Relaxed structures from a DFT study of Y on Si's site in Si3N4 (P63/m)

They can include metastable forms and reference structures, such as a clean host or a free molecule. Learned potentials proposed many of the starting structures, and made any amorphous part.

A periodic cell (N48Si35Y, charge -1), relaxed in r2SCAN:
84
Lattice="3.8028 -6.5866 5.8122 -7.6055 0 5.8122 -3.8028 -6.5866 -5.8122" pbc="T T T"
N -2.788 -8.746 -2.176
N -2.402 -4.578 -2.184
N -6.306 -6.468 -2.108
Si -4.036 -3.964 -2.069
N -1.241 -11.07 -1.106
Si -3.566 -9.299 -0.727
N -5.147 -8.568 -0.707
N -8.981 -6.817 -0.749
N -1.484 -6.741 -0.742
Si -6.2 -5.455 -0.705
Si -1.581 -5.023 -0.728
N -1.374 -1.949 -0.744
N -4.775 -4.477 -0.607
Y -0.386 -10.496 0.732
N -7.587 -8.777 0.705
N -2.702 -8.83 0.73
N 0.057 -8.425 0.746
Si -5.997 -8.111 0.735
Si -8.965 -7.726 0.726
Si -1.39 -7.631 0.735
N -2.377 -4.559 0.745
N -3.786 -2.189 0.732
Si -2.195 -1.498 0.722
N -6.196 -6.395 0.755
Si -3.977 -3.911 0.777
N -3.868 -10.998 2.159
Si -3.577 -9.297 2.185
N -5.158 -8.56 2.182
N -8.969 -6.814 2.204
N -1.506 -6.747 2.212
Si -6.195 -5.442 2.194
Si 1.41 -5.406 2.163
Si -9.13 -5.083 2.19
Si -1.572 -5.031 2.199
N -7.545 -4.387 2.232
N -4.79 -4.434 2.194
N 0.022 -4.371 2.191
Si -7.377 -2.676 2.183
Si 0.226 -2.654 2.18
N -1.362 -1.956 2.181
Si -2.528 -12.078 2.271
N -1.238 -11.089 2.562
Si -7.833 -10.513 3.535
N 1.274 -6.456 3.546
N -6.237 -11.218 3.628
N -7.594 -8.794 3.65
N -2.792 -8.756 3.631
N -0.027 -8.831 3.644
Si 1.562 -8.151 3.595
Si -5.998 -8.114 3.645
Si -1.387 -7.752 3.624
N -6.18 -6.387 3.645
N -2.418 -4.589 3.643
Si -4 -3.912 3.618
N -6.572 -2.167 3.631
N -3.791 -2.22 3.602
Si -5.158 -1.168 3.624
Si -8.979 -7.745 3.653
Si -2.205 -1.561 3.654
N -3.745 -10.979 5.034
Si 1.283 -5.49 4.988
N -4.821 -4.364 5.038
Si -5.333 -11.678 5.07
Si -3.579 -9.268 5.081
N -5.146 -8.543 5.089
N -1.414 -6.807 5.084
Si -6.198 -5.395 5.069
Si -1.623 -5.085 5.088
N -7.588 -4.368 5.094
N -0.057 -4.412 5.091
Si -7.387 -2.648 5.082
N -6.015 -11.289 6.537
N -2.766 -8.78 6.537
Si -5.955 -8.002 6.533
Si -1.376 -7.755 6.533
N 1.419 -6.351 6.535
N -6.05 -6.284 6.512
N -2.465 -4.648 6.523
Si -4.014 -3.897 6.48
N -6.583 -2.144 6.537
N -4.815 -4.374 7.896
N -5.145 -8.544 7.981
N -1.406 -6.804 7.981
Si -1.638 -5.084 7.98

A periodic cell (N48Si35Y, charge +1, atomic moments summing to 1.4 μB), relaxed in r2SCAN:
84
Lattice="3.8028 -6.5866 5.8122 -7.6055 0 5.8122 -3.8028 -6.5866 -5.8122" pbc="T T T"
N -2.805 -8.738 -2.178
N -2.35 -4.535 -2.193
N -6.346 -6.406 -2.139
N -1.039 -11.23 -0.83
Si -3.618 -9.251 -0.732
N -5.19 -8.532 -0.729
N -9.071 -6.74 -0.709
N -1.463 -6.742 -0.734
Si -6.182 -5.424 -0.731
Si -1.579 -5.008 -0.735
N -4.755 -4.451 -0.738
N -1.363 -1.874 -0.729
Y -0.061 -12.589 0.705
N -2.818 -8.742 0.72
N 0.03 -8.516 0.712
Si -6.005 -8.083 0.733
Si -8.926 -7.712 0.732
Si -1.512 -7.657 0.719
N -6.202 -6.366 0.733
N -2.392 -4.545 0.723
Si -4.005 -3.923 0.707
N -3.842 -2.2 0.689
Si -2.288 -1.534 0.715
N -7.596 -8.77 0.751
Si -2.506 -12.001 2.236
Si -5.42 -11.626 2.181
N -3.841 -10.945 2.162
Si -3.61 -9.246 2.182
N -5.194 -8.538 2.189
N -9.062 -6.752 2.185
N -1.459 -6.749 2.171
Si -6.176 -5.424 2.183
Si 1.385 -5.401 2.182
Si -9.092 -4.964 2.168
Si -1.59 -5.02 2.178
N -7.505 -4.35 2.224
N -4.778 -4.421 2.17
N 0.004 -4.354 2.162
Si 0.203 -2.65 2.183
Si -7.345 -2.645 2.185
N -1.365 -1.873 2.161
N -1.01 -11.26 2.271
N -0.019 -8.817 3.508
N -6.191 -11.147 3.645
Si -0.202 -10.573 3.553
N -2.775 -8.735 3.608
Si -6.02 -8.098 3.648
Si 1.565 -8.101 3.593
Si -9.015 -7.719 3.646
Si -1.377 -7.729 3.607
N -6.203 -6.373 3.636
N 1.252 -6.41 3.576
N -2.426 -4.578 3.626
Si -4.013 -3.895 3.624
N -3.819 -2.185 3.623
N -6.577 -2.13 3.646
Si -2.242 -1.499 3.645
Si -5.178 -1.111 3.634
Si -7.827 -10.546 3.704
N -7.631 -8.778 3.749
Si 1.286 -5.416 5.018
Si -5.296 -11.543 5.095
N -3.708 -10.932 5.051
Si -3.544 -9.233 5.069
N -5.132 -8.532 5.069
N -1.407 -6.781 5.065
Si -6.212 -5.4 5.069
Si -1.623 -5.057 5.081
N -7.586 -4.355 5.107
N -4.822 -4.377 5.079
N -0.053 -4.363 5.075
Si -7.391 -2.646 5.076
N -6.038 -11.108 6.542
N -2.778 -8.725 6.534
Si -5.875 -8.062 6.532
Si -1.394 -7.708 6.53
N 1.343 -6.377 6.53
N -6.145 -6.349 6.527
N -2.448 -4.615 6.532
Si -4.016 -3.908 6.545
N -6.623 -2.052 6.54
N -5.127 -8.523 7.999
N -1.414 -6.765 7.985
N -4.816 -4.385 7.993

A periodic cell (N48Si35Y, charge +3), relaxed in r2SCAN:
84
Lattice="3.8028 -6.5866 5.8122 -7.6055 0 5.8122 -3.8028 -6.5866 -5.8122" pbc="T T T"
N -2.831 -8.763 -2.172
Si -1.427 -7.771 -2.154
N -6.246 -6.433 -2.193
N -2.409 -4.565 -2.186
N -1.098 -11.046 -0.828
Si -3.707 -9.283 -0.776
Si -6.184 -5.482 -0.762
Si -1.558 -5.018 -0.789
N -5.258 -8.588 -0.742
N -1.525 -6.764 -0.743
N -9.059 -6.737 -0.694
N -4.791 -4.452 -0.734
N -1.398 -2.028 -0.737
Y -0.783 -9.56 0.695
N -2.962 -8.576 0.716
Si -6.07 -8.133 0.717
Si -9.016 -7.737 0.731
Si -2.339 -6.936 0.734
N -6.18 -6.406 0.712
N -2.516 -4.933 0.742
Si -4.064 -3.957 0.727
N -3.771 -2.265 0.694
Si -2.207 -1.532 0.719
N -7.656 -8.793 0.758
N -3.829 -10.984 2.129
Si -2.438 -12.048 2.176
N -1.104 -11.033 2.249
Si -3.686 -9.283 2.207
N -5.253 -8.578 2.186
N -9.035 -6.812 2.202
N -1.509 -6.757 2.199
Si -6.214 -5.483 2.17
Si 1.381 -5.458 2.189
N -7.58 -4.421 2.203
N -4.832 -4.444 2.189
N 0.014 -4.399 2.163
Si -7.233 -2.744 2.205
Si 0.199 -2.671 2.172
N -1.413 -2.046 2.169
Si -9.154 -5.111 2.256
Si -1.557 -5.015 2.281
N 0 -8.798 3.464
N -6.212 -11.171 3.603
Si -7.843 -10.571 3.634
Si -0.24 -10.542 3.586
N -2.737 -8.794 3.563
Si -6.027 -8.111 3.643
Si 1.586 -8.126 3.636
Si -1.376 -7.752 3.609
N -6.257 -6.403 3.632
N 1.349 -6.43 3.608
Si -4.046 -3.915 3.646
N -3.847 -2.206 3.636
Si -2.26 -1.552 3.61
N -2.445 -4.586 3.664
N -6.546 -2.194 3.668
Si -5.182 -1.125 3.65
N -7.628 -8.809 3.86
Si -5.306 -11.603 4.989
N -3.725 -10.985 5.032
Si -3.457 -9.296 5.034
N -4.981 -8.464 4.982
N -1.403 -6.824 5.071
Si -6.234 -5.454 5.072
Si 1.363 -5.468 5.072
Si -1.617 -5.092 5.105
N -7.597 -4.394 5.119
N -4.845 -4.445 5.085
N -0.026 -4.407 5.097
Si -7.391 -2.668 5.097
N -2.713 -8.818 6.529
Si -5.555 -8.021 6.486
Si -1.327 -7.761 6.534
N -6.217 -6.466 6.53
N 1.36 -6.419 6.528
N -2.465 -4.639 6.527
Si -4.039 -3.93 6.529
N -6.613 -2.159 6.544
N -5.981 -10.941 6.553
N -6.279 -9.718 6.986
N -4.983 -8.49 8.031
N -1.415 -6.806 7.984
Si -1.612 -5.082 7.955
N -4.83 -4.442 7.967

A periodic cell (N48Si35Y, charge +3, atomic moments summing to 1.5 μB), relaxed in r2SCAN:
84
Lattice="3.8028 -6.5866 5.8122 -7.6055 0 5.8122 -3.8028 -6.5866 -5.8122" pbc="T T T"
N -2.836 -8.756 -2.168
Si -1.432 -7.761 -2.157
N -6.257 -6.433 -2.184
N -2.399 -4.545 -2.2
N -1.12 -11.036 -0.825
Si -3.718 -9.274 -0.772
N -1.541 -6.753 -0.751
Si -6.2 -5.483 -0.751
Si -1.557 -5.01 -0.792
N -5.266 -8.579 -0.735
N -9.04 -6.78 -0.703
N -4.802 -4.452 -0.73
N -1.386 -2.016 -0.733
Y -0.834 -9.566 0.715
N -2.987 -8.558 0.721
Si -6.075 -8.131 0.727
Si -9.013 -7.748 0.737
Si -2.352 -6.923 0.731
N -6.193 -6.403 0.723
N -2.519 -4.935 0.74
Si -4.066 -3.959 0.732
N -3.766 -2.269 0.683
Si -2.203 -1.528 0.719
N -7.655 -8.804 0.768
N -3.832 -10.984 2.139
Si -2.443 -12.054 2.183
Si -3.698 -9.279 2.216
N -5.261 -8.574 2.201
N -9.037 -6.795 2.194
N -1.518 -6.758 2.196
Si -6.215 -5.472 2.179
Si 1.371 -5.459 2.2
N -4.82 -4.458 2.193
N -7.568 -4.397 2.21
N 0.006 -4.394 2.168
Si -7.245 -2.71 2.227
Si 0.196 -2.67 2.177
N -1.412 -2.037 2.172
N -1.099 -11.047 2.259
Si -9.124 -5.087 2.251
Si -1.559 -5.018 2.285
N 0.025 -8.809 3.408
N -6.225 -11.189 3.611
Si -7.854 -10.57 3.644
Si -0.239 -10.547 3.595
N -2.723 -8.809 3.567
Si 1.619 -8.101 3.628
Si -1.36 -7.755 3.6
N -6.271 -6.395 3.639
N 1.301 -6.416 3.626
N -3.832 -2.223 3.629
Si -2.259 -1.552 3.613
Si -5.17 -1.156 3.646
Si -6.036 -8.098 3.657
N -2.444 -4.596 3.67
Si -4.045 -3.928 3.654
N -6.508 -2.236 3.691
N -7.633 -8.805 3.857
Si -5.322 -11.669 4.977
N -3.758 -10.99 5.04
Si -3.45 -9.305 5.04
N -4.944 -8.403 4.99
N -1.394 -6.832 5.068
Si -6.238 -5.461 5.089
Si 1.344 -5.461 5.079
Si -1.62 -5.098 5.11
N -4.841 -4.459 5.094
N -7.598 -4.395 5.133
N -0.038 -4.395 5.113
Si -7.381 -2.671 5.105
N -6.014 -11.017 6.524
N -2.706 -8.83 6.535
Si -5.478 -8.001 6.544
Si -1.325 -7.768 6.533
N -6.227 -6.476 6.543
N 1.35 -6.416 6.534
N -2.469 -4.654 6.535
Si -4.041 -3.942 6.538
N -6.239 -9.705 6.564
N -6.609 -2.164 6.556
N -1.411 -6.818 7.988
Si -1.615 -5.093 7.961
N -4.836 -4.446 7.976
N -4.913 -8.373 8.091

A periodic cell (N48Si35Y, charge +2, atomic moments summing to 2.1 μB), relaxed in r2SCAN:
84
Lattice="3.8028 -6.5866 5.8122 -7.6055 0 5.8122 -3.8028 -6.5866 -5.8122" pbc="T T T"
Y -3.84 -6.109 -5.113
N -2.8 -8.746 -2.176
N -6.293 -6.387 -2.159
N -2.359 -4.54 -2.193
N -1.03 -11.255 -0.817
Si -3.617 -9.242 -0.729
N -5.185 -8.521 -0.729
N -9.068 -6.743 -0.71
N -1.47 -6.741 -0.734
Si -6.182 -5.41 -0.723
Si -1.581 -5.01 -0.731
N -4.758 -4.44 -0.74
N -1.354 -1.868 -0.728
N -2.811 -8.747 0.724
N 0.03 -8.518 0.708
Si -6.001 -8.077 0.734
Si -8.912 -7.718 0.733
Si -1.509 -7.653 0.72
N -6.205 -6.361 0.728
N -2.393 -4.538 0.724
Si -4.007 -3.921 0.714
N -3.845 -2.199 0.684
Si -2.289 -1.551 0.713
N -7.587 -8.772 0.757
Si -2.549 -12.01 2.21
Si -5.432 -11.628 2.178
N -3.852 -10.936 2.158
Si -3.616 -9.233 2.182
N -5.197 -8.532 2.192
N -9.074 -6.754 2.183
N -1.457 -6.745 2.173
Si -6.181 -5.421 2.184
Si 1.387 -5.394 2.177
Si -9.101 -4.967 2.163
Si -1.593 -5.017 2.178
N -7.516 -4.351 2.217
N -4.784 -4.414 2.173
N 0.005 -4.357 2.164
Si 0.214 -2.657 2.182
Si -7.345 -2.647 2.181
N -1.35 -1.865 2.155
N -1.014 -11.281 2.279
N -0.016 -8.804 3.497
N -6.202 -11.156 3.647
Si -0.188 -10.546 3.579
N -2.771 -8.743 3.608
Si 1.58 -8.103 3.59
Si -9.02 -7.715 3.648
Si -1.385 -7.722 3.606
N -6.209 -6.369 3.636
N 1.288 -6.4 3.588
N -2.425 -4.568 3.626
Si -4.014 -3.886 3.627
N -3.811 -2.171 3.622
N -6.577 -2.131 3.641
Si -2.227 -1.506 3.64
Si -5.182 -1.113 3.631
Si -7.82 -10.528 3.694
Si -6.019 -8.091 3.651
N -7.634 -8.775 3.762
Si 1.26 -5.426 5.032
Si -5.307 -11.546 5.101
N -3.718 -10.934 5.05
Si -3.547 -9.232 5.07
N -5.135 -8.536 5.069
N -1.397 -6.776 5.063
Si -6.213 -5.399 5.068
Si -1.63 -5.053 5.08
N -7.59 -4.357 5.106
N -4.827 -4.367 5.08
N -0.053 -4.357 5.083
Si -7.384 -2.655 5.072
N -6.079 -11.137 6.543
N -2.779 -8.724 6.531
Si -5.876 -8.059 6.529
Si -1.397 -7.707 6.527
N 1.347 -6.385 6.529
N -6.14 -6.346 6.529
N -2.454 -4.619 6.532
Si -4.017 -3.907 6.544
N -6.619 -2.05 6.536
N -5.128 -8.526 7.995
N -1.4 -6.762 7.985
N -4.817 -4.378 8

A periodic cell (N96Si71Y, charge -1), relaxed in r2SCAN:
168
Lattice="0 13.1731 0 11.4083 6.5866 0 -3.8028 6.5866 -11.6244" pbc="T T T"
N -2.244 8.469 -10.902
N 1.021 10.981 -10.902
N 3.806 10.997 -10.896
Si 5.396 11.692 -10.9
Si -2.16 11.776 -10.904
Si 2.409 12.012 -10.904
N 5.212 13.423 -10.903
N -2.243 13.502 -10.912
N 1.308 15.115 -10.909
Si -0.238 15.878 -10.917
Y 7.2 15.87 -10.901
N 4.891 17.518 -10.899
N -2.794 17.625 -10.901
N 0.006 17.583 -10.906
N 7.658 17.931 -10.892
Si 1.597 18.248 -10.895
Si -1.373 18.631 -10.902
Si 6.207 18.716 -10.895
N 1.411 19.971 -10.889
N 5.198 21.782 -10.89
Si 3.605 22.451 -10.884
N -1.355 11.235 -9.455
N 2.368 12.958 -9.453
Si -2.407 14.378 -9.453
Si 2.152 14.679 -9.463
N 3.722 15.355 -9.46
N 2.443 17.798 -9.452
N -1.375 6.364 -9.42
Si -1.551 8.091 -9.435
N 0.036 8.787 -9.393
Si 0.209 10.499 -9.443
N 6.223 11.23 -9.438
Si 5.072 14.284 -9.353
N -1.034 15.422 -9.447
Si 4.019 17.055 -9.442
N 6.096 19.606 -9.414
Si 1.396 20.916 -9.435
Si 6.008 21.323 -9.427
N 2.806 21.919 -9.443
N 7.604 21.985 -9.443
Si 7.812 23.704 -9.444
N 6.361 15.279 -9.066
Si -1.372 5.429 -7.978
N -2.428 8.558 -7.978
Si 3.582 9.245 -7.983
N 3.775 10.948 -7.996
N 1.014 10.998 -7.989
N 8.621 11.011 -7.984
Si -2.231 11.65 -8.018
Si 5.361 11.617 -7.972
Si 2.415 12.012 -7.995
N -2.412 13.384 -8.026
N 1.353 15.132 -8.001
Si -0.209 15.869 -8.01
N 7.583 17.549 -7.981
N 0.017 17.574 -7.979
N 4.795 17.595 -7.986
Si 1.608 18.243 -7.992
Si 6.201 18.606 -7.995
N 1.425 19.963 -7.985
N 5.184 21.769 -7.97
N 5.071 13.302 -7.921
Si 7.361 15.814 -7.872
N -1.39 11.201 -6.558
Si 2.215 14.687 -6.56
N -1.03 15.348 -6.588
N 3.804 15.364 -6.551
Si 8.98 20.909 -6.568
N -1.406 6.38 -6.525
Si 1.372 7.736 -6.533
Si -1.597 8.106 -6.528
N 2.779 8.744 -6.535
N -0.004 8.779 -6.523
Si 0.197 10.498 -6.547
Si 7.811 10.499 -6.537
N 6.222 11.189 -6.528
N 2.373 12.963 -6.548
Si 5.176 14.309 -6.511
Si 4.009 17.079 -6.537
N 2.426 17.783 -6.533
N 6.184 19.552 -6.536
Si 6.013 21.279 -6.532
N 7.604 21.955 -6.542
N 6.592 15.304 -6.414
Si -0.205 15.836 -5.156
N -0.005 4.383 -5.097
Si 1.585 5.059 -5.084
Si -1.384 5.428 -5.078
N 1.403 6.784 -5.082
N 5.174 8.555 -5.084
Si 3.587 9.254 -5.093
N 1.007 10.998 -5.095
N 3.791 10.969 -5.099
N 8.617 11.002 -5.086
Si 5.382 11.644 -5.076
Si 2.411 12.015 -5.099
N 5.189 13.362 -5.055
N 1.385 15.149 -5.117
N 8.992 15.147 -5.064
N 4.811 17.581 -5.085
N 7.596 17.552 -5.066
Si 9.185 18.232 -5.104
Si 6.215 18.597 -5.087
N 8.993 19.951 -5.128
Si 7.401 15.832 -5.015
N -1.017 15.309 -3.76
N 2.39 12.967 -3.653
Si 2.206 14.693 -3.651
N 10.027 17.778 -3.651
Si 8.976 20.898 -3.672
N 2.416 4.616 -3.627
N 6.175 6.375 -3.639
Si 1.379 7.737 -3.633
Si 6.009 8.099 -3.635
N 0.005 8.781 -3.627
N 2.774 8.765 -3.646
N 7.601 8.779 -3.641
Si 0.206 10.498 -3.641
Si 7.81 10.494 -3.636
N 6.224 11.191 -3.631
N 9.995 12.966 -3.627
Si 5.175 14.319 -3.615
Si 9.825 14.693 -3.622
N 6.584 15.325 -3.585
N 3.8 15.365 -3.648
Si 4.003 17.083 -3.632
Si -0.244 2.641 -2.301
N 8.871 19.891 -2.262
N -0.02 4.376 -2.186
Si 1.575 5.064 -2.168
Si 6.218 5.425 -2.188
N 1.4 6.8 -2.173
N 5.15 8.542 -2.196
Si 3.589 9.283 -2.208
N 1.015 11.011 -2.195
N 3.817 10.987 -2.212
N 8.598 11.008 -2.186
Si 5.408 11.656 -2.174
Si 2.429 12.017 -2.201
Si 10.006 12.018 -2.171
N 5.224 13.374 -2.164
N 1.375 15.145 -2.202
N 8.992 15.184 -2.184
Si 7.389 15.831 -2.152
N 7.579 17.535 -2.169
N 4.817 17.586 -2.19
Si 9.165 18.205 -2.207
N 10.164 8.692 -1.109
Si 8.874 7.697 -0.828
N 2.769 8.837 -0.764
N 2.428 12.952 -0.758
N 9.903 13.019 -0.751
N 3.84 15.374 -0.779
Si 4.012 3.913 -0.737
N 2.447 4.648 -0.73
N 6.172 6.372 -0.732
Si 1.397 7.793 -0.744
Si 5.951 8.092 -0.731
N 0 8.812 -0.73
N 7.522 8.768 -0.729
Si 0.207 10.532 -0.734
Si 7.821 10.468 -0.731
N 6.244 11.21 -0.715
Si 5.199 14.329 -0.718
Si 2.252 14.678 -0.744
Si 9.813 14.736 -0.73
N 6.609 15.332 -0.698
N 10.025 17.818 -0.739

A periodic cell (N96Si71Y, charge +1, atomic moments summing to 1.4 μB), relaxed in r2SCAN:
168
Lattice="0 13.1731 0 11.4083 6.5866 0 -3.8028 6.5866 -11.6244" pbc="T T T"
N -2.245 8.633 -10.894
N 1.028 11.002 -10.898
N 3.767 10.953 -10.899
Si 5.321 11.623 -10.899
Si -2.082 11.665 -10.899
Si 2.409 12.027 -10.899
N -2.343 13.385 -10.899
N 5.144 13.365 -10.898
Y 7.531 13.742 -10.898
N 1.337 15.117 -10.899
Si -0.223 15.842 -10.896
N 0.008 17.558 -10.894
N 4.792 17.57 -10.898
N -2.819 17.674 -10.896
N 7.64 17.785 -10.905
Si 1.601 18.238 -10.895
Si -1.325 18.612 -10.894
Si 6.109 18.643 -10.898
N 1.401 19.958 -10.896
N 5.204 21.767 -10.897
Si 3.597 22.41 -10.898
N -1.471 6.409 -9.45
N 6.248 11.28 -9.456
N 7.607 21.961 -9.458
Si -1.499 8.191 -9.449
N 0.092 8.799 -9.402
Si 0.261 10.506 -9.429
N -1.325 11.212 -9.434
N 2.386 12.963 -9.443
Si -2.418 14.333 -9.434
Si 5.092 14.325 -9.381
Si 2.169 14.683 -9.441
N 6.581 15.089 -9.351
N -1.037 15.372 -9.44
N 3.745 15.374 -9.448
Si 3.99 17.073 -9.438
N 2.416 17.791 -9.439
N 6.147 19.563 -9.445
Si 1.424 20.9 -9.435
Si 6.013 21.292 -9.441
N 2.828 21.895 -9.445
Si 7.812 23.673 -9.434
Si 7.392 15.766 -8.056
N 7.591 17.532 -8.113
Si -1.399 5.445 -7.982
N -2.375 8.589 -7.995
Si 3.598 9.244 -7.986
N 1.036 11.006 -7.974
N 3.797 10.952 -8.004
N 8.61 11.006 -7.989
Si -2.214 11.638 -8.007
Si 5.368 11.653 -7.97
Si 2.436 12.022 -7.979
N -2.411 13.368 -7.999
N 1.353 15.139 -7.986
Si -0.221 15.858 -7.98
N -0.017 17.577 -7.991
N 4.808 17.572 -7.996
Si 1.582 18.236 -7.982
Si 6.206 18.585 -8.004
N 1.41 19.957 -7.985
N 5.195 21.742 -7.99
N 5.067 13.338 -7.944
N -1.385 11.197 -6.55
N 6.2 19.539 -6.557
N -1.414 6.383 -6.529
Si 1.383 7.737 -6.533
Si -1.583 8.113 -6.535
N 2.791 8.746 -6.54
N 0.01 8.782 -6.524
Si 0.21 10.498 -6.536
Si 7.808 10.495 -6.531
N 6.225 11.201 -6.536
N 2.382 12.968 -6.53
Si 5.179 14.327 -6.528
Si 2.207 14.692 -6.534
N 6.605 15.324 -6.543
N -1.026 15.353 -6.534
N 3.798 15.37 -6.538
Si 4.002 17.08 -6.536
N 2.415 17.78 -6.533
Si 8.988 20.911 -6.542
Si 6.019 21.268 -6.538
N 7.606 21.951 -6.547
N -0.008 4.385 -5.051
Si 1.586 5.061 -5.077
Si -1.389 5.426 -5.078
N 1.407 6.785 -5.082
N 5.175 8.547 -5.093
Si 3.591 9.257 -5.088
N 1.01 11 -5.082
N 3.794 10.975 -5.086
N 8.615 11 -5.083
Si 5.385 11.655 -5.081
Si 2.413 12.021 -5.081
N 5.208 13.376 -5.075
N 1.378 15.148 -5.084
N 8.991 15.139 -5.079
Si -0.212 15.834 -5.07
Si 7.4 15.831 -5.098
N 4.811 17.589 -5.091
N 7.601 17.555 -5.116
Si 9.192 18.239 -5.097
Si 6.218 18.597 -5.096
N 9.012 19.961 -5.099
N 2.418 4.611 -3.622
N 6.19 6.377 -3.648
Si 1.381 7.735 -3.634
Si 6.009 8.1 -3.639
N 0.004 8.777 -3.621
N 2.776 8.763 -3.635
N 7.598 8.782 -3.642
Si 0.203 10.494 -3.638
Si 7.804 10.493 -3.634
N 6.218 11.193 -3.631
N 2.384 12.974 -3.629
N 10.001 12.954 -3.616
Si 5.188 14.328 -3.632
Si 2.217 14.704 -3.63
Si 9.825 14.684 -3.633
N -1.005 15.328 -3.624
N 6.599 15.335 -3.635
N 3.812 15.371 -3.64
Si 4.013 17.086 -3.636
N 10.028 17.787 -3.639
Si 8.981 20.912 -3.644
Si 1.59 5.051 -2.165
Si 6.24 5.434 -2.195
N 1.395 6.781 -2.175
N 5.153 8.549 -2.189
Si 3.58 9.273 -2.188
N 1.005 11.006 -2.178
N 3.785 10.991 -2.168
N 8.611 10.984 -2.175
Si 5.385 11.652 -2.183
Si 2.403 12.034 -2.181
Si 10.008 12 -2.168
N 5.214 13.372 -2.18
N 1.426 15.178 -2.169
N 8.999 15.157 -2.182
Si 7.403 15.83 -2.188
N 7.602 17.539 -2.174
N 4.839 17.594 -2.198
Si 9.173 18.239 -2.204
N 8.872 19.925 -2.228
Si -0.215 2.593 -2.111
N -0.015 4.36 -2.058
Si 8.894 7.738 -0.79
N 10.381 8.506 -0.816
N 3.895 15.386 -0.764
Si 4.065 3.919 -0.742
N 2.479 4.626 -0.738
N 6.19 6.376 -0.732
Si 1.385 7.746 -0.738
Si 5.971 8.095 -0.733
N 0.002 8.787 -0.712
N 2.765 8.785 -0.728
N 7.546 8.787 -0.728
Si 0.207 10.499 -0.735
Si 7.792 10.486 -0.733
N 6.218 11.204 -0.727
N 2.33 12.996 -0.712
N 9.948 12.977 -0.727
Si 5.227 14.314 -0.732
Si 9.815 14.706 -0.73
Si 2.304 14.779 -0.716
N 6.632 15.31 -0.726
N 10.05 17.867 -0.717
